Relaxed structures from a DFT study of Cr on Ti's site in TiO2 (I41/amd)

They can include metastable forms and reference structures, such as a clean host or a free molecule. Learned potentials proposed many of the starting structures, and made any amorphous part.

A periodic cell (CrO96Ti47, charge -1, atomic moments summing to 2.7 μB), relaxed in r2SCAN:
144
Lattice="0 -7.5551 9.58 0 7.5551 9.58 -11.3326 -7.5551 0" pbc="T T T"
O -3.781 -2.832 0.787
Ti -7.584 -4.725 1.196
Ti -0.001 -0.919 1.196
O -5.661 -4.721 1.609
O -1.896 -0.956 1.61
O -7.553 -4.724 3.186
O -3.775 -4.722 3.189
O -3.779 -0.948 3.187
O 0 -0.948 3.191
Ti -9.445 -8.499 3.593
Ti -9.463 -4.72 3.56
Ti -5.672 -4.721 3.582
Ti -5.666 -0.944 3.592
Ti -1.887 -0.948 3.594
O -9.439 -6.613 3.995
O -5.666 -6.611 3.998
O -5.666 -2.832 3.998
O -1.885 -2.837 4.002
O -1.891 0.939 3.994
O -9.448 -8.497 5.583
O -9.454 -4.72 5.572
O -5.666 -4.722 5.58
O -1.888 -4.723 5.584
O -5.668 -0.944 5.581
O -1.886 -0.945 5.583
O -1.882 2.831 5.572
Ti -9.451 -10.385 5.992
Ti -9.447 -6.603 5.98
Ti -5.665 -6.609 5.986
Ti -9.447 -2.837 5.98
Ti -5.664 -2.835 5.986
Ti -1.882 -2.834 5.993
Ti -1.885 0.948 5.981
O -7.556 -6.606 6.39
O -3.777 -6.609 6.392
O -7.555 -2.835 6.391
O -3.777 -2.831 6.391
O 0 -2.839 6.403
O -3.778 0.949 6.391
O 0 0.944 6.39
O 0 4.723 6.39
O -9.44 -10.386 7.979
O -9.443 -6.609 7.972
O -5.668 -6.611 7.972
O -1.893 -6.616 7.978
O -9.443 -2.837 7.972
O -5.668 -2.833 7.972
O -1.891 -2.829 7.978
O -5.664 0.943 7.972
O -1.889 0.946 7.971
O -1.889 4.719 7.972
Ti -11.33 -10.408 8.417
Ti -7.554 -10.392 8.382
Ti -7.557 -6.612 8.38
Ti -3.777 -6.607 8.382
Ti -0.001 -6.591 8.417
Ti -7.557 -2.837 8.38
Ti -3.776 -2.83 8.381
Ti -7.556 0.942 8.381
Ti -3.775 0.948 8.38
Ti 0.001 0.94 8.389
Ti 0 4.726 8.389
O -7.553 -8.499 8.786
O -3.778 -8.5 8.786
O -7.553 -4.724 8.787
O -3.778 -4.719 8.782
O 0 -4.722 8.794
O -7.554 -0.95 8.786
O -11.331 -0.946 8.785
O -3.777 -0.938 8.786
O 0.001 -0.943 8.786
O -3.777 2.836 8.788
O 0.001 2.833 8.78
O -7.545 -10.383 10.364
O -7.553 -6.611 10.367
O -3.789 -6.616 10.364
O -0.001 -6.634 10.389
O -7.553 -2.837 10.366
O -3.789 -2.822 10.363
O 0.001 -2.81 10.39
O -7.545 0.934 10.363
O -3.781 0.949 10.367
O -0.001 0.951 10.362
O -0.001 4.715 10.362
Ti -11.331 -8.524 10.776
Ti -7.555 -8.501 10.776
Ti -3.777 -8.498 10.776
Ti -7.547 -4.724 10.781
Ti -3.748 -4.719 10.776
Cr 0 -4.722 10.777
Ti -7.555 -0.948 10.776
Ti -3.776 -0.94 10.777
Ti -3.785 2.836 10.781
Ti 0 2.833 10.77
O -9.421 -12.278 11.166
O -9.435 -8.486 11.19
O -5.666 -8.499 11.187
O -9.442 -4.721 11.187
O -5.671 -4.721 11.188
O -1.911 -4.72 11.165
O -9.436 -0.957 11.191
O -5.666 -0.944 11.187
O -1.895 -0.931 11.191
O -1.89 2.834 11.187
O -7.552 -8.497 12.766
O -7.556 -4.723 12.768
O -3.779 -4.721 12.766
O 0.001 -4.721 12.76
O -7.553 -0.948 12.767
O -3.779 -0.942 12.767
O 0.001 -0.942 12.771
O 0.001 2.832 12.765
Ti -1.868 -4.725 13.14
Ti -9.445 -8.496 13.174
Ti -9.444 -4.72 13.173
Ti -5.66 -4.721 13.162
Ti -5.666 -0.944 13.171
Ti -1.886 -0.945 13.174
Ti -1.887 2.831 13.173
O -9.437 -10.382 13.575
O -9.443 -6.607 13.582
O -5.663 -6.611 13.578
O -9.444 -2.833 13.583
O -5.664 -2.832 13.578
O -1.891 -2.831 13.575
O -1.885 0.945 13.583
O -9.449 -8.498 15.163
O -9.447 -4.72 15.164
O -5.669 -4.721 15.16
O -5.668 -0.944 15.161
O -1.887 -0.947 15.164
Ti -9.451 -6.609 15.572
Ti -5.669 -6.608 15.566
Ti -5.668 -2.835 15.566
Ti -1.886 -2.841 15.56
Ti -1.882 0.941 15.572
O -7.556 -6.611 15.971
O -7.556 -2.832 15.972
O -3.778 -2.835 15.971
O -0.001 0.952 15.983
O -9.441 -6.615 17.558
O -5.664 -2.834 17.552
Ti -3.775 -2.832 17.96
O -7.552 -4.725 18.362

A periodic cell (CrO96Ti47, charge +1, atomic moments summing to 0.9 μB), relaxed in r2SCAN:
144
Lattice="0 -7.5551 9.58 0 7.5551 9.58 -11.3326 -7.5551 0" pbc="T T T"
O -3.763 -2.827 0.789
Ti -7.549 -4.726 1.165
Ti 0.001 -0.938 1.206
O -5.664 -4.72 1.593
O -1.882 -0.897 1.597
O -11.331 -8.505 3.187
O -7.554 -4.722 3.168
O -3.774 -4.721 3.178
O -3.773 -0.942 3.179
Ti -9.441 -8.496 3.59
Ti -9.382 -4.723 3.589
Ti -5.644 -4.722 3.584
Ti -1.888 -0.943 3.59
O -9.466 -6.602 3.994
O -5.667 -6.61 3.991
O -5.667 -2.835 3.991
O -1.886 -2.833 3.993
O -1.86 0.949 3.995
O -9.444 -8.494 5.575
O -9.46 -4.721 5.573
O -5.669 -4.722 5.569
O -1.894 -4.724 5.575
O -5.666 -0.945 5.572
O -1.889 -0.943 5.575
O -1.871 2.831 5.573
Ti -9.428 -10.383 5.981
Ti -9.448 -6.609 5.989
Ti -5.672 -6.611 5.982
Ti -9.45 -2.83 5.987
Ti -5.675 -2.833 5.98
Ti -1.904 -2.834 5.978
Ti -5.656 0.944 5.981
Ti -1.881 0.942 5.987
O -11.331 -6.622 6.411
O -7.563 -6.605 6.392
O -3.78 -6.612 6.385
O -11.331 -2.821 6.41
O -7.564 -2.84 6.391
O -3.783 -2.832 6.385
O 0 -2.845 6.398
O -3.766 0.952 6.392
O -9.438 -10.386 7.967
O -9.45 -6.629 7.981
O -5.669 -6.608 7.968
O -1.891 -6.605 7.968
O -9.452 -2.814 7.981
O -5.672 -2.834 7.968
O -1.893 -2.832 7.968
O -5.659 0.946 7.968
O -1.877 0.927 7.982
O -1.879 4.741 7.98
Ti -0.003 -2.878 8.343
Ti -11.328 -14.109 8.359
Ti -7.548 -10.385 8.372
Ti -11.33 -6.626 8.392
Ti -7.552 -6.614 8.382
Ti -3.779 -6.612 8.372
Ti -7.556 -2.834 8.381
Ti -3.785 -2.826 8.373
Ti -7.547 0.938 8.372
Ti -3.775 0.946 8.381
Ti 0 4.747 8.394
O -11.328 -12.268 8.794
O -11.331 -8.551 8.845
O -7.546 -8.501 8.784
O -3.78 -8.496 8.783
O -11.33 -4.719 8.803
O -7.562 -4.723 8.785
O -3.782 -4.719 8.776
O -11.331 -0.888 8.837
O -7.548 -0.945 8.783
O -3.782 -0.942 8.784
O -3.765 2.836 8.785
O -7.555 -10.393 10.361
O -11.331 -6.623 10.392
O -7.569 -6.616 10.37
O -3.782 -6.607 10.36
O 0 -6.456 10.433
O -0.001 -2.99 10.45
O -7.568 -2.832 10.368
O -3.779 -2.832 10.36
O -7.549 0.944 10.36
O -3.761 0.945 10.369
O 0.001 4.75 10.389
Ti -3.773 -4.719 10.746
Ti -11.331 -8.47 10.791
Ti -7.55 -8.506 10.771
Ti -3.779 -8.492 10.77
Ti -11.33 -4.707 10.776
Ti -7.553 -4.725 10.767
Ti -7.55 -0.945 10.77
Ti -3.779 -0.943 10.771
Ti -3.773 2.838 10.767
Cr -11.325 -12.262 10.87
O -9.461 -12.283 11.16
O -9.449 -8.544 11.177
O -5.665 -8.5 11.177
O -9.447 -4.718 11.18
O -5.665 -4.721 11.174
O -1.872 -4.727 11.164
O -1.881 -0.988 11.177
O -9.447 -0.899 11.176
O -5.664 -0.944 11.177
O -1.882 2.837 11.18
O -11.329 -12.278 12.663
O -11.331 -8.489 12.769
O -7.557 -8.501 12.759
O -11.331 -4.719 12.763
O -7.556 -4.723 12.758
O -3.776 -4.722 12.75
O -7.556 -0.944 12.759
O -3.772 -0.946 12.759
Ti -9.441 -8.5 13.172
Ti -5.664 -8.499 13.166
Ti -9.445 -4.72 13.17
Ti -5.685 -4.722 13.163
Ti -1.947 -4.723 13.165
Ti -5.665 -0.945 13.166
Ti -1.888 -0.948 13.173
Ti -1.884 2.831 13.171
O -9.468 -10.394 13.574
O -9.443 -6.61 13.573
O -5.662 -6.609 13.571
O -9.443 -2.83 13.572
O -5.662 -2.835 13.571
O -1.859 -2.844 13.572
O -1.885 0.942 13.572
O -5.663 -4.722 15.15
O -9.444 -8.5 15.155
O -9.437 -4.718 15.155
O -5.665 -0.944 15.153
O -1.887 -0.95 15.155
Ti -9.432 -6.608 15.56
Ti -5.655 -2.834 15.561
Ti -1.88 -2.837 15.568
Ti -1.896 0.94 15.562
O -11.33 -6.594 15.979
O -7.548 -6.612 15.965
O -7.548 -2.831 15.965
O -3.767 -2.839 15.971
O -9.438 -6.606 17.548
O -5.659 -2.834 17.548
Ti -3.776 -2.828 17.961
O -7.546 -4.723 18.356

A periodic cell (CrO96Ti47, charge +3, atomic moments summing to 0.8 μB), relaxed in r2SCAN:
144
Lattice="0 -7.5551 9.58 0 7.5551 9.58 -11.3326 -7.5551 0" pbc="T T T"
O -3.76 -2.832 0.79
Ti -7.46 -4.725 1.126
O -5.658 -4.726 1.589
O -1.887 -0.894 1.598
O -7.603 -4.723 3.133
O -3.793 -4.725 3.183
O -0.012 -0.996 3.191
O -3.782 -0.948 3.179
Ti -9.454 -8.503 3.591
Ti -9.4 -4.718 3.634
Ti -5.657 -4.725 3.602
Ti -1.904 -0.955 3.589
O -9.523 -6.596 3.967
O -5.697 -6.609 3.99
O -5.692 -2.84 3.991
O -1.902 -2.841 4.004
O -1.832 0.947 3.987
O -9.444 -8.493 5.573
O -9.449 -4.721 5.553
O -5.668 -4.725 5.57
O -1.888 -4.729 5.584
O -1.897 -0.951 5.582
O -5.667 -0.95 5.57
O -1.906 2.832 5.564
Ti -9.434 -10.389 5.98
Ti -9.453 -6.626 5.99
Ti -5.687 -6.616 5.982
Ti -9.445 -2.813 5.99
Ti -5.676 -2.833 5.984
Ti -1.904 -2.849 5.988
Ti -5.647 0.93 5.979
Ti -1.888 0.902 5.994
O -7.572 -6.601 6.387
O -3.787 -6.62 6.391
O -7.567 -2.846 6.39
O -3.78 -2.831 6.394
O -0.001 -2.834 6.404
O -3.77 0.949 6.388
O -0.005 0.948 6.403
O -0.003 4.713 6.406
O -9.444 -10.44 7.973
O -9.458 -6.639 7.97
O -5.68 -6.625 7.968
O -1.889 -6.572 7.982
O -1.883 -2.894 7.987
O -9.456 -2.812 7.974
O -5.676 -2.827 7.97
O -5.658 0.921 7.97
O -1.883 0.92 7.974
O -1.883 4.737 7.977
Ti -11.328 -10.385 8.352
Ti -7.557 -10.383 8.365
Ti -7.557 -6.62 8.381
Ti -3.791 -6.62 8.375
Ti -7.554 -2.835 8.381
Ti -3.786 -2.828 8.373
Ti -7.543 0.932 8.366
Ti -3.779 0.94 8.384
Ti -0.003 0.93 8.382
Ti -0.002 4.707 8.374
O -7.556 -8.511 8.788
O -3.776 -8.497 8.787
O -7.574 -4.726 8.786
O -3.84 -4.726 8.772
O -3.769 -0.953 8.785
O -0.008 -1.002 8.828
O -7.549 -0.942 8.791
O -3.774 2.831 8.785
O -0.003 2.821 8.802
O -0.007 6.653 8.847
O -0.017 -4.747 8.892
O -11.275 -10.532 10.421
O -7.635 -10.404 10.372
O -7.588 -6.618 10.367
O -3.777 -6.604 10.37
O -7.594 -2.835 10.37
O -3.786 -2.845 10.369
O -3.762 0.938 10.368
O -0.015 0.911 10.381
O -7.641 0.956 10.376
O -0.014 4.709 10.387
O -11.299 -14.017 10.476
Ti -3.949 -4.723 10.724
Ti -7.567 -8.5 10.776
Ti -3.789 -8.499 10.773
Cr -0.207 -4.766 10.754
Ti -7.627 -4.727 10.761
Ti -7.571 -0.953 10.775
Ti -0.007 -0.952 10.805
Ti -3.792 -0.948 10.771
Ti -3.755 2.832 10.763
Ti -0.021 2.79 10.79
Ti -0.01 6.515 10.808
O -9.502 -12.278 11.02
O -1.841 -4.713 10.989
O -9.46 -8.526 11.183
O -5.679 -8.517 11.171
O -9.47 -4.735 11.189
O -5.715 -4.727 11.169
O -1.889 -1.009 11.177
O -9.467 -0.918 11.179
O -5.683 -0.933 11.17
O -1.892 2.822 11.189
O -0.026 -4.703 12.564
O -3.74 -4.725 12.696
O -7.567 -8.498 12.763
O -7.563 -4.724 12.764
O -7.572 -0.948 12.761
O -3.787 -0.942 12.757
O -0.011 -0.921 12.767
O -0.012 2.823 12.768
Ti -9.45 -8.492 13.171
Ti -5.677 -8.507 13.165
Ti -9.458 -4.72 13.187
Ti -5.701 -4.722 13.197
Ti -5.679 -0.943 13.163
Ti -1.905 -0.939 13.165
Ti -1.9 2.829 13.183
Ti -1.942 -4.717 13.264
O -9.507 -10.395 13.555
O -9.449 -6.61 13.583
O -5.653 -6.61 13.569
O -9.451 -2.835 13.579
O -5.654 -2.838 13.568
O -1.848 -2.839 13.57
O -1.903 0.939 13.583
O -5.666 -4.724 15.149
O -5.672 -0.945 15.149
O -9.44 -8.503 15.158
O -9.449 -4.722 15.163
O -1.897 -0.947 15.163
Ti -9.415 -6.607 15.558
Ti -5.661 -2.824 15.564
Ti -1.895 -2.798 15.584
Ti -1.923 0.946 15.568
O -7.548 -6.619 15.969
O -7.556 -2.827 15.968
O -3.774 -2.84 15.971
O 0.001 0.927 15.984
O -9.441 -6.576 17.555
O -5.663 -2.817 17.55
Ti -11.322 -6.638 17.89
Ti -3.789 -2.832 17.964
O -7.47 -4.726 18.341

A periodic cell (CrO48Ti23, charge +3, net moment 1 μB), relaxed in HSE06:
72
Lattice="0 0 9.58 -7.5551 7.5551 0 -9.4438 -1.8888 4.79" pbc="T T T"
Ti -3.976 2.865 1.15
Ti -7.535 6.494 1.244
O -5.706 2.859 1.603
O -9.411 6.684 1.629
O -3.692 2.861 3.092
O -7.535 2.803 3.185
O -7.54 6.548 3.2
O -11.293 6.594 3.179
Ti -5.627 -0.938 3.59
Ti -9.441 2.859 3.633
Ti -5.7 2.86 3.632
Ti -9.42 6.633 3.604
O -1.795 0.949 4.021
O -5.532 0.969 3.992
O -13.188 4.746 4.019
O -5.618 4.728 4.022
O -9.42 0.943 4.119
O -9.424 4.682 4.07
O -5.694 -0.915 5.574
O -9.407 2.726 5.617
O -5.705 2.843 5.574
O -13.23 2.852 5.575
O -9.43 6.611 5.596
O -9.396 -0.734 5.707
Ti -5.507 0.945 5.925
Cr -9.675 0.913 5.991
Ti -1.83 0.92 5.998
Ti -13.214 4.734 5.996
Ti -9.443 4.746 6.024
Ti -5.662 4.74 6
O -11.263 0.974 6.147
O -7.552 0.968 6.23
O -3.729 0.955 6.403
O -11.319 4.722 6.412
O -7.547 4.735 6.423
O -15.106 4.767 6.413
O -9.452 1.007 7.748
O -5.683 0.959 7.928
O -1.866 0.988 7.983
O -13.206 4.742 7.97
O -9.426 4.779 7.978
O -5.666 4.773 7.973
Ti -7.452 0.957 8.423
Ti -3.713 0.968 8.416
Ti -15.092 4.735 8.379
Ti -7.542 4.742 8.367
Ti -11.327 4.761 8.385
Ti -11.378 0.992 8.507
O -7.584 -0.915 8.774
O -11.277 2.855 8.808
O -7.584 2.865 8.791
O -3.829 2.853 8.789
O -11.316 6.638 8.811
O -7.527 6.703 8.896
O -11.355 0.958 10.344
O -7.541 0.961 10.319
O -3.758 0.978 10.362
O -15.101 4.749 10.363
O -11.309 4.745 10.378
O -7.568 4.728 10.39
Ti -7.481 -0.969 10.774
Ti -7.637 2.812 10.778
Ti -11.354 2.91 10.804
Ti -11.288 6.643 10.786
O -9.416 -0.907 11.231
O -5.638 -0.913 11.188
O -9.442 2.817 11.226
O -13.214 2.856 11.2
O -7.517 -0.9 12.748
O -11.321 2.821 12.769
Ti -9.385 -0.925 13.135
Ti -13.213 2.87 13.181

A periodic cell (CrO48Ti23, charge +2), relaxed in HSE06:
72
Lattice="0 0 9.58 -7.5551 7.5551 0 -9.4438 -1.8888 4.79" pbc="T T T"
Ti -3.848 2.842 1.176
Ti -7.545 6.538 1.217
O -5.652 2.839 1.588
O -9.433 6.647 1.624
O -3.725 2.825 3.115
O -7.532 2.809 3.162
O -11.322 6.576 3.175
O -7.556 6.566 3.185
Ti -5.664 -0.95 3.594
Ti -9.462 2.836 3.558
Ti -5.682 2.831 3.601
Ti -9.445 6.624 3.58
O -5.621 0.945 3.996
O -1.86 0.92 4.022
O -13.216 4.721 4.014
O -5.636 4.71 4.012
O -9.442 0.948 4.062
O -9.434 4.664 4.077
O -5.694 -0.938 5.571
O -9.454 -0.774 5.579
O -9.454 2.65 5.592
O -13.204 2.827 5.572
O -5.707 2.819 5.562
O -9.449 6.602 5.598
Ti -5.57 0.934 5.963
Cr -9.436 0.953 5.99
Ti -1.852 0.977 5.988
Ti -13.22 4.72 5.989
Ti -5.676 4.707 5.988
Ti -9.452 4.815 6.013
O -11.164 0.943 6.398
O -7.74 0.939 6.384
O -3.787 0.951 6.376
O -11.327 4.704 6.404
O -7.568 4.694 6.413
O -15.117 4.751 6.404
O -9.44 0.935 7.912
O -5.721 0.942 7.899
O -1.911 0.952 7.952
O -13.221 4.714 7.96
O -5.676 4.743 7.965
O -9.443 4.756 7.979
Ti -7.551 0.928 8.416
Ti -3.766 0.949 8.395
Ti -11.339 0.959 8.402
Ti -15.107 4.714 8.381
Ti -11.341 4.729 8.383
Ti -7.56 4.712 8.374
O -7.558 -0.949 8.807
O -11.314 2.834 8.806
O -3.807 2.831 8.788
O -7.569 2.854 8.812
O -11.355 6.62 8.801
O -7.555 6.662 8.858
O -11.329 0.943 10.347
O -7.568 0.946 10.347
O -3.755 0.955 10.351
O -15.129 4.714 10.364
O -11.33 4.728 10.364
O -7.558 4.736 10.386
Ti -7.522 -0.982 10.779
Ti -7.572 2.809 10.775
Ti -11.362 2.862 10.776
Ti -11.321 6.618 10.779
O -9.445 -0.926 11.209
O -5.661 -0.93 11.193
O -13.229 2.828 11.191
O -9.44 2.833 11.208
O -11.335 2.82 12.747
O -7.553 -0.942 12.751
Ti -9.433 -0.946 13.155
Ti -13.23 2.842 13.173

A periodic cell (CrO48Ti23, charge +1, net moment 1 μB), relaxed in HSE06:
72
Lattice="0 0 9.58 -7.5551 7.5551 0 -9.4438 -1.8888 4.79" pbc="T T T"
Ti -3.763 2.832 1.162
Ti -7.553 6.574 1.207
O -5.666 2.84 1.607
O -9.437 6.632 1.626
O -7.547 2.823 3.168
O -3.777 2.82 3.171
O -11.318 6.573 3.171
O -7.561 6.572 3.193
Ti -9.463 2.768 3.534
Ti -5.658 -0.957 3.589
Ti -5.703 2.843 3.588
Ti -9.442 6.593 3.593
O -5.646 0.942 4.007
O -1.872 0.92 4.015
O -9.434 0.955 3.956
O -13.217 4.719 4.004
O -5.655 4.722 4.007
O -9.438 4.645 4.1
O -5.648 -0.953 5.561
O -9.453 -0.756 5.639
O -13.243 2.837 5.561
O -5.684 2.835 5.562
O -9.451 6.603 5.593
O -9.449 2.613 5.677
Ti -5.664 0.939 5.951
Ti -1.896 0.988 5.985
Ti -13.222 4.718 5.985
Ti -5.673 4.716 5.98
Ti -9.444 4.813 6.008
Cr -9.428 0.962 6.101
O -11.341 0.936 6.397
O -7.551 0.931 6.394
O -3.778 0.95 6.398
O -11.321 4.683 6.405
O -7.569 4.706 6.415
O -15.12 4.765 6.407
O -9.44 0.933 7.858
O -5.667 0.941 7.959
O -1.894 0.952 7.963
O -13.221 4.713 7.956
O -5.68 4.745 7.961
O -9.437 4.751 7.989
Ti -11.419 0.939 8.358
Ti -7.469 0.941 8.37
Ti -3.743 0.933 8.377
Ti -15.112 4.728 8.381
Ti -11.336 4.713 8.381
Ti -7.56 4.742 8.395
O -7.558 -0.938 8.795
O -11.316 2.818 8.79
O -3.785 2.831 8.796
O -7.555 2.852 8.802
O -11.332 6.605 8.795
O -7.549 6.678 8.873
O -11.346 0.943 10.345
O -7.555 0.949 10.345
O -3.782 0.937 10.35
O -15.13 4.728 10.356
O -11.333 4.714 10.354
O -7.56 4.743 10.379
Ti -7.544 -0.956 10.775
Ti -11.353 2.843 10.768
Ti -7.527 2.809 10.765
Ti -11.332 6.614 10.769
O -9.445 -0.917 11.211
O -5.661 -0.941 11.19
O -13.233 2.836 11.186
O -9.445 2.825 11.204
O -7.543 -0.944 12.749
O -11.345 2.823 12.743
Ti -9.425 -0.872 13.153
Ti -13.237 2.842 13.167

A periodic cell (CrO48Ti23, net moment 2 μB), relaxed in HSE06:
72
Lattice="0 0 9.58 -7.5551 7.5551 0 -9.4438 -1.8888 4.79" pbc="T T T"
Ti -3.762 2.831 1.17
Ti -7.559 6.645 1.204
O -5.679 2.84 1.617
O -9.447 6.614 1.621
O -7.557 2.825 3.177
O -3.783 2.825 3.175
O -11.325 6.594 3.174
O -7.558 6.59 3.182
Ti -5.661 -0.949 3.589
Ti -9.455 2.785 3.609
Ti -5.697 2.842 3.586
Ti -9.442 6.591 3.608
O -9.439 0.943 4.033
O -5.658 0.945 4.006
O -1.866 0.936 4.006
O -13.214 4.72 4.005
O -9.443 4.686 4.042
O -5.664 4.725 4.007
O -9.449 -0.891 5.608
O -5.653 -0.948 5.561
O -13.245 2.838 5.561
O -9.447 2.779 5.61
O -5.665 2.842 5.563
O -9.449 6.601 5.572
Ti -5.682 0.946 5.961
Ti -1.889 0.939 5.983
Ti -13.221 4.721 5.985
Ti -9.439 4.691 5.994
Ti -5.67 4.724 5.985
Cr -9.443 0.947 6.072
O -11.367 0.948 6.392
O -7.523 0.95 6.393
O -3.768 0.946 6.408
O -15.112 4.743 6.409
O -11.334 4.711 6.41
O -7.556 4.732 6.411
O -9.443 0.939 7.851
O -5.657 0.939 7.966
O -1.884 0.944 7.967
O -13.219 4.715 7.965
O -9.438 4.727 7.972
O -5.67 4.728 7.965
Ti -11.402 0.938 8.362
Ti -7.485 0.948 8.363
Ti -3.747 0.934 8.375
Ti -15.112 4.727 8.381
Ti -11.331 4.716 8.383
Ti -7.557 4.74 8.398
O -7.566 -0.935 8.79
O -11.311 2.819 8.792
O -7.561 2.839 8.796
O -3.776 2.83 8.796
O -11.321 6.604 8.796
O -7.549 6.642 8.832
O -11.346 0.94 10.344
O -7.557 0.95 10.342
O -3.789 0.937 10.352
O -15.116 4.732 10.355
O -11.337 4.714 10.355
O -7.562 4.733 10.363
Ti -7.558 -0.936 10.776
Ti -11.328 2.823 10.777
Ti -7.552 2.84 10.772
Ti -11.329 6.608 10.774
O -9.442 -0.923 11.212
O -5.666 -0.94 11.193
O -13.225 2.841 11.193
O -9.449 2.822 11.213
O -7.548 -0.943 12.753
O -11.337 2.816 12.754
Ti -9.432 -0.898 13.19
Ti -13.226 2.837 13.167

A periodic cell (CrO48Ti23, charge -1, net moment 3 μB), relaxed in HSE06:
72
Lattice="0 0 9.58 -7.5551 7.5551 0 -9.4438 -1.8888 4.79" pbc="T T T"
Ti -3.751 2.833 1.2
Ti -7.561 6.644 1.195
O -5.683 2.834 1.622
O -9.454 6.605 1.618
O -7.552 2.831 3.179
O -3.778 2.833 3.175
O -11.333 6.605 3.174
O -7.555 6.607 3.178
Ti -5.664 -0.944 3.594
Ti -9.436 2.811 3.618
Ti -5.661 2.833 3.582
Ti -9.441 6.606 3.603
O -9.441 0.942 4.002
O -5.66 0.945 4.008
O -1.892 0.942 4.005
O -13.217 4.718 4.008
O -9.444 4.722 4.01
O -5.662 4.721 4.01
O -9.449 -0.981 5.582
O -5.664 -0.947 5.565
O -13.233 2.84 5.564
O -5.663 2.843 5.568
O -9.446 2.875 5.582
O -9.443 6.626 5.563
Cr -9.448 0.947 5.987
Ti -1.896 0.943 5.989
Ti -5.7 0.951 5.99
Ti -13.224 4.725 5.986
Ti -9.444 4.695 5.984
Ti -5.67 4.725 5.987
O -11.375 0.946 6.394
O -7.519 0.948 6.393
O -3.768 0.952 6.413
O -15.108 4.718 6.411
O -11.34 4.735 6.411
O -7.55 4.739 6.408
O -9.441 0.94 7.974
O -5.659 0.935 7.964
O -1.884 0.935 7.97
O -13.218 4.716 7.966
O -9.439 4.713 7.966
O -5.661 4.714 7.963
Ti -11.311 0.938 8.358
Ti -7.571 0.941 8.357
Ti -3.775 0.938 8.375
Ti -15.109 4.721 8.383
Ti -11.328 4.715 8.383
Ti -7.551 4.718 8.392
O -7.549 -0.951 8.797
O -11.327 2.833 8.797
O -7.543 2.829 8.794
O -3.77 2.828 8.8
O -11.325 6.606 8.8
O -7.544 6.604 8.801
O -11.331 0.95 10.354
O -7.567 0.944 10.352
O -3.793 0.939 10.359
O -15.114 4.728 10.357
O -11.34 4.721 10.357
O -7.565 4.712 10.353
Ti -7.569 -0.931 10.778
Ti -11.324 2.824 10.778
Ti -7.555 2.84 10.775
Ti -11.335 6.614 10.777
O -9.444 -0.933 11.203
O -5.673 -0.94 11.199
O -13.221 2.839 11.198
O -9.45 2.831 11.202
O -7.548 -0.948 12.757
O -11.333 2.827 12.757
Ti -9.441 -0.93 13.197
Ti -13.215 2.828 13.171

A periodic cell (CrO48Ti23, charge +3, net moment 1 μB), relaxed in DD-RSH-CAM:
72
Lattice="0 0 9.58 -7.5551 7.5551 0 -9.4438 -1.8888 4.79" pbc="T T T"
Ti -3.961 2.871 1.152
Ti -7.528 6.622 1.232
O -5.698 2.883 1.613
O -9.427 6.641 1.632
O -3.741 2.856 3.102
O -7.555 2.848 3.177
O -11.306 6.643 3.18
O -7.532 6.613 3.157
Ti -5.636 -0.937 3.596
Ti -5.716 2.845 3.627
Ti -9.463 2.986 3.601
Ti -9.423 6.663 3.576
O -9.437 0.96 4.05
O -5.588 0.967 4
O -1.789 0.991 4.011
O -13.206 4.741 4.046
O -5.647 4.727 4.04
O -9.429 4.77 4.011
O -9.422 -0.936 5.542
O -9.456 2.865 5.54
O -5.7 -0.905 5.571
O -13.164 2.833 5.574
O -5.69 2.828 5.566
O -9.41 6.638 5.561
Cr -9.444 0.956 5.745
Ti -5.455 0.946 5.938
Ti -1.791 0.912 5.994
Ti -13.207 4.742 5.996
Ti -9.444 4.745 6.018
Ti -5.671 4.734 6.007
O -7.671 0.965 6.242
O -11.196 0.967 6.254
O -3.718 0.942 6.397
O -15.088 4.718 6.421
O -7.549 4.726 6.423
O -11.328 4.781 6.424
O -5.673 0.955 7.89
O -9.438 4.749 7.949
O -1.862 0.946 7.964
O -13.208 4.73 7.975
O -5.666 4.718 7.971
O -9.429 0.956 8.078
Ti -3.703 0.966 8.415
Ti -15.083 4.705 8.382
Ti -7.549 4.703 8.37
Ti -11.329 4.772 8.381
Ti -7.401 0.929 8.567
Ti -11.457 0.992 8.565
O -7.579 -0.923 8.805
O -11.274 2.845 8.809
O -7.622 2.821 8.807
O -3.815 2.846 8.793
O -11.325 6.642 8.83
O -7.53 6.598 8.802
O -11.414 0.967 10.384
O -7.449 0.956 10.385
O -3.732 0.99 10.356
O -15.1 4.733 10.361
O -11.326 4.747 10.358
O -7.563 4.732 10.355
Ti -7.501 -0.991 10.809
Ti -11.358 2.918 10.807
Ti -7.628 2.904 10.79
Ti -11.304 6.633 10.794
O -9.411 -0.913 11.217
O -5.64 -0.942 11.215
O -9.452 2.85 11.215
O -13.22 2.871 11.218
O -7.535 -0.943 12.753
O -11.326 2.866 12.755
Ti -9.404 -1.063 13.175
Ti -13.223 2.864 13.178
